Relaxed structures: CuPS

In CuPS, one P atom in 8 was replaced by C, Se or Te. All runs used one cell of 24 atoms, in which the atoms and the lattice relaxed.

CuPS (Pnma), relaxed in r2SCAN:
{"group": "Pnma", "cell": {"a": 11.078, "b": 3.548, "c": 5.281}, "sites": [["Cu", "4c", 0.1598, 0.25, 0.093], ["P", "4c", 0.0079, 0.25, 0.3612], ["S", "4c", 0.164, 0.75, 0.8135]]}

CuPS (Pnma), relaxed in PBEsol:
{"group": "Pnma", "cell": {"a": 10.999, "b": 3.542, "c": 5.213}, "sites": [["Cu", "4c", 0.1614, 0.25, 0.0886], ["P", "4c", 0.0091, 0.25, 0.3611], ["S", "4c", 0.1651, 0.75, 0.8158]]}

CuPS (Pnma), relaxed in HSE06:
{"group": "Pnma", "cell": {"a": 11.148, "b": 3.536, "c": 5.356}, "sites": [["Cu", "4c", 0.1592, 0.25, 0.0908], ["P", "4c", 0.007, 0.25, 0.3638], ["S", "4c", 0.1621, 0.75, 0.8064]]}

C substituting for P in CuPS (Pnma), 1 in 8, relaxed in r2SCAN:
24
Lattice="0.0303 3.479 5.2177 0.0303 -3.479 5.2177 10.9502 0 0.0635" pbc="T T T"
S 3.603 0.87 1.636
C 0.023 0.87 2.062
Cu 7.341 0.87 2.11
Cu 3.711 -0.845 3.142
P 10.884 -0.691 3.262
S 7.342 -0.874 3.627
S 1.743 -0.909 4.256
S 1.743 2.649 4.256
P 5.419 -0.876 4.516
P 5.419 2.616 4.516
Cu 9.278 -0.925 4.793
Cu 9.278 2.664 4.793
Cu 1.825 0.87 5.651
Cu 1.522 -2.609 5.895
P 5.594 -2.609 5.999
P 5.602 0.87 5.977
S 9.21 0.87 6.178
S 9.436 -2.609 6.336
S 3.701 0.87 6.885
P 0.134 0.87 7.047
Cu 7.295 0.87 7.365
Cu 3.741 -0.894 8.36
P 10.914 -1.048 8.48
S 7.372 -0.866 8.845

C substituting for P in CuPS (Pnma), 1 in 8, relaxed in PBEsol:
24
Lattice="0.0287 3.4517 5.1738 0.0287 -3.4517 5.1738 10.8836 0 0.0601" pbc="T T T"
S 3.553 0.863 1.624
C 0.023 0.863 2.037
Cu 7.305 0.863 2.112
Cu 3.674 -0.839 3.1
P 10.809 -0.686 3.23
S 7.313 -0.868 3.59
S 1.744 -0.915 4.231
S 1.744 2.641 4.231
P 5.376 -0.872 4.472
P 5.376 2.597 4.472
Cu 9.216 -0.922 4.758
Cu 9.216 2.648 4.758
Cu 1.828 0.863 5.583
Cu 1.509 -2.589 5.841
P 5.578 0.863 5.929
P 5.562 -2.589 5.959
S 9.144 0.863 6.113
S 9.364 -2.589 6.281
S 3.665 0.863 6.833
P 0.146 0.863 6.984
Cu 7.266 0.863 7.313
Cu 3.702 -0.887 8.274
P 10.838 -1.04 8.404
S 7.342 -0.857 8.764

C substituting for P in CuPS (Pnma), 1 in 8, relaxed in HSE06:
24
Lattice="0.0476 3.4778 5.273 0.0476 -3.4778 5.273 11.0073 0 0.1003" pbc="T T T"
S 3.647 0.869 1.63
Cu 7.369 0.869 2.163
C 11.005 0.869 2.22
Cu 3.754 -0.838 3.182
P 10.959 -0.692 3.321
S 7.38 -0.876 3.719
S 1.74 -0.912 4.273
S 1.74 2.651 4.273
P 5.477 -0.873 4.593
P 5.477 2.612 4.593
Cu 9.345 -0.94 4.898
Cu 9.345 2.679 4.898
Cu 1.867 0.869 5.691
Cu 1.514 -2.608 5.954
P 5.645 0.869 6.044
P 5.625 -2.608 6.062
S 9.312 0.869 6.29
S 9.531 -2.608 6.479
S 3.764 0.869 6.943
P 0.154 0.869 7.125
Cu 7.352 0.869 7.469
Cu 3.801 -0.9 8.455
P 11.007 -1.047 8.594
S 7.428 -0.863 8.992

Se substituting for P in CuPS (Pnma), 1 in 8, relaxed in r2SCAN:
24
Lattice="-0.0059 3.7351 5.1348 -0.0059 -3.7351 5.1348 11.0734 0 -0.0127" pbc="T T T"
S 3.75 0.934 1.665
Se 0.125 0.934 1.985
Cu 7.294 0.934 2.148
Cu 3.749 -0.963 2.991
P 10.954 -1.16 3.297
S 7.314 -0.948 3.485
S 1.797 -0.949 4.182
S 1.797 2.817 4.182
P 5.424 -0.942 4.44
P 5.424 2.809 4.44
Cu 9.249 -0.99 4.698
Cu 9.249 2.857 4.698
Cu 1.887 -2.801 5.507
Cu 1.794 0.934 5.53
P 5.624 -2.801 5.827
P 5.645 0.934 5.8
S 9.295 0.934 6.02
S 9.154 -2.801 6.061
S 3.739 0.934 6.733
P 0.135 0.934 6.993
Cu 7.341 0.934 7.221
Cu 3.743 -0.905 8.126
P 10.948 -0.708 8.432
S 7.308 -0.919 8.62

Se substituting for P in CuPS (Pnma), 1 in 8, relaxed in PBEsol:
24
Lattice="-0.0083 3.7268 5.0602 -0.0083 -3.7268 5.0602 10.9858 0 -0.0179" pbc="T T T"
S 3.711 0.932 1.652
Se 0.146 0.932 1.987
Cu 7.251 0.932 2.144
Cu 3.7 -0.96 2.919
P 10.851 -1.154 3.24
S 7.264 -0.95 3.418
S 1.794 -0.949 4.132
S 1.794 2.813 4.132
P 5.364 -0.942 4.374
P 5.364 2.806 4.374
Cu 9.156 -0.983 4.649
Cu 9.156 2.847 4.649
Cu 1.868 -2.795 5.42
Cu 1.796 0.932 5.416
P 5.593 -2.795 5.738
P 5.612 0.932 5.705
S 9.203 0.932 5.908
S 9.077 -2.795 5.966
S 3.697 0.932 6.641
P 0.144 0.932 6.878
Cu 7.297 0.932 7.133
Cu 3.692 -0.903 7.979
P 10.843 -0.709 8.3
S 7.255 -0.913 8.478

Se substituting for P in CuPS (Pnma), 1 in 8, relaxed in HSE06:
24
Lattice="-0.0111 3.6981 5.2561 -0.0111 -3.6981 5.2561 11.1314 0 -0.0242" pbc="T T T"
S 3.773 0.925 1.666
Se 0.078 0.925 2.069
Cu 7.323 0.925 2.209
Cu 3.767 -0.963 3.053
P 11.017 -1.169 3.338
S 7.345 -0.942 3.605
S 1.778 -0.954 4.235
S 1.778 2.803 4.235
P 5.468 -0.935 4.528
P 5.468 2.784 4.528
Cu 9.32 -0.985 4.81
Cu 9.32 2.834 4.81
Cu 1.862 -2.774 5.647
Cu 1.782 0.925 5.625
P 5.65 0.925 5.941
P 5.629 -2.774 5.977
S 9.365 0.925 6.183
S 9.232 -2.774 6.257
S 3.759 0.925 6.842
P 0.126 0.925 7.144
Cu 7.376 0.925 7.388
Cu 3.755 -0.887 8.309
P 11.006 -0.681 8.595
S 7.334 -0.907 8.861

Te substituting for P in CuPS (Pnma), 1 in 8, relaxed in r2SCAN:
24
Lattice="-0.0048 3.7381 5.1891 -0.0048 -3.7381 5.1891 11.1536 0 -0.01" pbc="T T T"
S 3.812 0.935 1.668
Te 0.174 0.935 1.892
Cu 7.292 0.935 2.187
Cu 3.797 -0.958 3.03
P 11.029 -1.161 3.398
S 7.346 -0.938 3.527
S 1.835 -0.902 4.222
S 1.835 2.771 4.222
P 5.461 -0.937 4.502
P 5.461 2.806 4.502
Cu 9.288 -0.954 4.747
Cu 9.288 2.823 4.747
Cu 2.1 -2.804 5.398
Cu 1.794 0.935 5.66
P 5.677 -2.804 5.871
P 5.68 0.935 5.865
S 9.103 -2.804 6.085
S 9.346 0.935 6.134
S 3.774 0.935 6.819
P 0.112 0.935 7.108
Cu 7.366 0.935 7.31
Cu 3.792 -0.911 8.22
P 11.024 -0.708 8.587
S 7.341 -0.931 8.716

Te substituting for P in CuPS (Pnma), 1 in 8, relaxed in PBEsol:
24
Lattice="-0.0116 3.7259 5.1194 -0.0116 -3.7259 5.1194 11.063 0 -0.0244" pbc="T T T"
S 3.774 0.931 1.653
Te 0.197 0.931 1.888
Cu 7.25 0.931 2.18
Cu 3.742 -0.953 2.956
P 10.921 -1.168 3.344
S 7.29 -0.939 3.457
S 1.831 -0.895 4.171
S 1.831 2.758 4.171
P 5.396 -0.937 4.433
P 5.396 2.8 4.433
Cu 9.188 -0.949 4.696
Cu 9.188 2.812 4.696
Cu 2.08 -2.794 5.309
Cu 1.787 0.931 5.553
P 5.641 -2.794 5.785
P 5.639 0.931 5.775
S 9.018 -2.794 5.989
S 9.242 0.931 6.018
S 3.725 0.931 6.729
P 0.112 0.931 6.998
Cu 7.315 0.931 7.225
Cu 3.731 -0.91 8.075
P 10.909 -0.695 8.463
S 7.278 -0.924 8.576

Te substituting for P in CuPS (Pnma), 1 in 8, relaxed in HSE06:
24
Lattice="-0.0022 3.7283 5.2719 -0.0022 -3.7283 5.2719 11.213 0 -0.0045" pbc="T T T"
S 3.842 0.932 1.659
Te 0.137 0.932 1.945
Cu 7.315 0.932 2.245
Cu 3.831 -0.958 3.061
P 11.104 -1.164 3.441
S 7.375 -0.936 3.625
S 1.822 -0.906 4.252
S 1.822 2.77 4.252
P 5.504 -0.935 4.584
P 5.504 2.8 4.584
Cu 9.348 -0.949 4.843
Cu 9.348 2.813 4.843
Cu 2.095 -2.796 5.488
Cu 1.806 0.932 5.726
P 5.7 -2.796 5.96
P 5.704 0.932 5.952
S 9.179 -2.796 6.226
S 9.432 0.932 6.278
S 3.816 0.932 6.89
P 0.115 0.932 7.224
Cu 7.401 0.932 7.45
Cu 3.829 -0.906 8.333
P 11.102 -0.7 8.713
S 7.372 -0.928 8.897
